Relaxed structures: Ag2InAsTe4

In Ag2InAsTe4, one As atom in 4 was replaced by P, S or Pb. All runs used one cell of 32 atoms, in which the atoms and the lattice relaxed.

Ag2InAsTe4 (I-4), relaxed in r2SCAN (VASP):
{"group": "I-4", "cell": {"a": 6.564, "c": 12.603}, "sites": [["Ag", "2a", 0, 0, 0], ["Ag", "2d", 0, 0.5, 0.75], ["As", "2c", 0, 0.5, 0.25], ["In", "2b", 0, 0, 0.5], ["Te", "8g", 0.247, 0.75, 0.8741]]}

Ag2InAsTe4 (I-4), relaxed in PBEsol (Quantum ESPRESSO):
{"group": "I-4", "cell": {"a": 6.508, "c": 12.463}, "sites": [["Ag", "2a", 0, 0, 0], ["Ag", "2d", 0, 0.5, 0.75], ["As", "2c", 0, 0.5, 0.25], ["In", "2b", 0, 0, 0.5], ["Te", "8g", 0.2434, 0.7503, 0.8739]]}

P substituting for As in Ag2InAsTe4 (I-4), 1 in 4, relaxed in r2SCAN (VASP):
{"group": "I-4", "cell": {"a": 9.275, "c": 25.11}, "sites": [["Ag", "4e", 0, 0, 0.248], ["Ag", "4f", 0, 0.5, 0.5004], ["Ag", "8g", 0.2472, 0.7522, 0.6241], ["As", "2a", 0, 0, 0], ["As", "2c", 0, 0.5, 0.25], ["As", "2d", 0, 0.5, 0.75], ["In", "8g", 0.2484, 0.7515, 0.3757], ["P", "2b", 0, 0, 0.5], ["Te", "8g", 0.0011, 0.7542, 0.5597], ["Te", "8g", 0.0015, 0.2469, 0.3115], ["Te", "8g", 0.0017, 0.7483, 0.0621], ["Te", "8g", 0.0019, 0.2503, 0.8134]]}

P substituting for As in Ag2InAsTe4 (I-4), 1 in 4, relaxed in PBEsol (Quantum ESPRESSO):
{"group": "I-4", "cell": {"a": 9.196, "c": 24.804}, "sites": [["Ag", "4e", 0, 0, 0.2479], ["Ag", "4f", 0, 0.5, 0.5003], ["Ag", "8g", 0.2469, 0.7524, 0.624], ["As", "2a", 0, 0, 0], ["As", "2c", 0, 0.5, 0.25], ["As", "2d", 0, 0.5, 0.75], ["In", "8g", 0.2484, 0.2485, 0.6243], ["P", "2b", 0, 0, 0.5], ["Te", "8g", 0.0029, 0.7527, 0.5593], ["Te", "8g", 0.0034, 0.2452, 0.3114], ["Te", "8g", 0.0038, 0.7467, 0.062], ["Te", "8g", 0.004, 0.2487, 0.8134]]}

Pb substituting for As in Ag2InAsTe4 (I-4), 1 in 4, relaxed in r2SCAN (VASP):
{"group": "I-4", "cell": {"a": 9.287, "c": 25.496}, "sites": [["Ag", "4e", 0, 0, 0.259], ["Ag", "4f", 0, 0.5, 0.005], ["Ag", "8g", 0.2402, 0.253, 0.8727], ["As", "2a", 0, 0, 0], ["As", "2c", 0, 0.5, 0.25], ["As", "2d", 0, 0.5, 0.75], ["In", "8g", 0.2412, 0.7534, 0.8733], ["Pb", "2b", 0, 0, 0.5], ["Te", "8g", 0.001, 0.2554, 0.315], ["Te", "8g", 0.002, 0.2417, 0.8053], ["Te", "8g", 0.0021, 0.2728, 0.5668], ["Te", "8g", 0.0046, 0.7525, 0.0639]]}

Pb substituting for As in Ag2InAsTe4 (I-4), 1 in 4, relaxed in PBEsol (Quantum ESPRESSO):
{"group": "I-4", "cell": {"a": 9.205, "c": 25.216}, "sites": [["Ag", "4e", 0, 0, 0.2586], ["Ag", "4f", 0, 0.5, 0.0044], ["Ag", "8g", 0.2405, 0.2517, 0.8731], ["As", "2a", 0, 0, 0], ["As", "2c", 0, 0.5, 0.25], ["As", "2d", 0, 0.5, 0.75], ["In", "8g", 0.2415, 0.7533, 0.8731], ["Pb", "2b", 0, 0, 0.5], ["Te", "8g", 0, 0.2727, 0.5665], ["Te", "8g", 0.0036, 0.2537, 0.3149], ["Te", "8g", 0.0043, 0.2401, 0.8058], ["Te", "8g", 0.0058, 0.7504, 0.0636]]}
